Relaxed structures: PtTe

The crystal structure of PtTe was changed from R-3m to P63/mmc, wurtzite or rocksalt. The composition was held, and the atoms and the lattice relaxed within each structure's symmetry.

PtTe (P63mc), relaxed in PBEsol (VASP):
{"group": "P6_3mc", "cell": {"a": 4.003, "c": 7.443}, "sites": [["Pt", "2b", "1/3", "2/3", 0.0141], ["Te", "2b", "1/3", "2/3", 0.3619]]}

PtTe (Fm-3m), relaxed in PBEsol (VASP):
{"group": "Fm-3m", "cell": {"a": 5.504}, "sites": [["Pt", "4a", 0, 0, 0], ["Te", "4b", 0, 0, 0.5]]}
